Relaxed structures: Sc3ZrSb2

In Sc3ZrSb2, every Sb atom was replaced by As or Sn. Each began in the structure of Sc3ZrSb2, and the atoms and the lattice relaxed within its symmetry.

Sc3ZrSb2 (P-4m2), relaxed in LDA (GPAW):
{"group": "P-4m2", "cell": {"a": 4.117, "c": 7.678}, "sites": [["Sb", "2g", 0, 0.5, 0.7206], ["Sc", "1a", 0, 0, 0], ["Sc", "2g", 0, 0.5, 0.345], ["Zr", "1b", 0.5, 0.5, 0]]}

Sc3ZrSb2 (P-4m2), relaxed in MS0 (VASP):
{"group": "P-4m2", "cell": {"a": 4.232, "c": 7.798}, "sites": [["Sb", "2g", 0, 0.5, 0.7212], ["Sc", "1a", 0, 0, 0], ["Sc", "2g", 0, 0.5, 0.3425], ["Zr", "1b", 0.5, 0.5, 0]]}

Sc3ZrAs2 (P-4m2), relaxed in PBEsol (our DFT code):
{"group": "P-4m2", "cell": {"a": 3.962, "c": 7.417}, "sites": [["As", "2g", 0, 0.5, 0.7244], ["Sc", "1a", 0, 0, 0], ["Sc", "2g", 0, 0.5, 0.355], ["Zr", "1b", 0.5, 0.5, 0]]}

Sc3ZrAs2 (P-4m2), relaxed in LDA (GPAW):
{"group": "P-4m2", "cell": {"a": 3.911, "c": 7.369}, "sites": [["As", "2g", 0, 0.5, 0.7237], ["Sc", "1a", 0, 0, 0], ["Sc", "2g", 0, 0.5, 0.3556], ["Zr", "1b", 0.5, 0.5, 0]]}

Sc3ZrAs2 (P-4m2), relaxed in MS0 (VASP):
{"group": "P-4m2", "cell": {"a": 4.026, "c": 7.484}, "sites": [["As", "2g", 0, 0.5, 0.7245], ["Sc", "1a", 0, 0, 0], ["Sc", "2g", 0, 0.5, 0.3545], ["Zr", "1b", 0.5, 0.5, 0]]}

Sc3ZrSn2 (P-4m2), relaxed in LDA (GPAW):
{"group": "P-4m2", "cell": {"a": 4.14, "c": 7.733}, "sites": [["Sc", "1a", 0, 0, 0], ["Sc", "2g", 0, 0.5, 0.3381], ["Sn", "2g", 0, 0.5, 0.7177], ["Zr", "1b", 0.5, 0.5, 0]]}

Sc3ZrSn2 (P-4m2), relaxed in MS0 (VASP):
{"group": "P-4m2", "cell": {"a": 4.251, "c": 7.86}, "sites": [["Sc", "1a", 0, 0, 0], ["Sc", "2g", 0, 0.5, 0.339], ["Sn", "2g", 0, 0.5, 0.7199], ["Zr", "1b", 0.5, 0.5, 0]]}

Sc3ZrAs2 (P-4m2), held on the lattice of Sc3ZrSb2, relaxed in r2SCAN (our DFT code):
{"group": "P-4m2", "cell": {"a": 4.233, "c": 7.786}, "sites": [["As", "2g", 0, 0.5, 0.7251], ["Sc", "1a", 0, 0, 0], ["Sc", "2g", 0, 0.5, 0.3492], ["Zr", "1b", 0.5, 0.5, 0]]}

Sc3ZrAs2 (P-4m2), held on the lattice of Sc3ZrSb2, relaxed in PBEsol (our DFT code):
{"group": "P-4m2", "cell": {"a": 4.172, "c": 7.737}, "sites": [["As", "2g", 0, 0.5, 0.7282], ["Sc", "1a", 0, 0, 0], ["Sc", "2g", 0, 0.5, 0.3506], ["Zr", "1b", 0.5, 0.5, 0]]}

Sc3ZrAs2 (P-4m2), held on the lattice of Sc3ZrSb2, relaxed in LDA (GPAW):
{"group": "P-4m2", "cell": {"a": 4.117, "c": 7.678}, "sites": [["As", "2g", 0, 0.5, 0.7276], ["Sc", "1a", 0, 0, 0], ["Sc", "2g", 0, 0.5, 0.3512], ["Zr", "1b", 0.5, 0.5, 0]]}

Sc3ZrAs2 (P-4m2), held on the lattice of Sc3ZrSb2, relaxed in MS0 (VASP):
{"group": "P-4m2", "cell": {"a": 4.231, "c": 7.799}, "sites": [["As", "2g", 0, 0.5, 0.726], ["Sc", "1a", 0, 0, 0], ["Sc", "2g", 0, 0.5, 0.3498], ["Zr", "1b", 0.5, 0.5, 0]]}
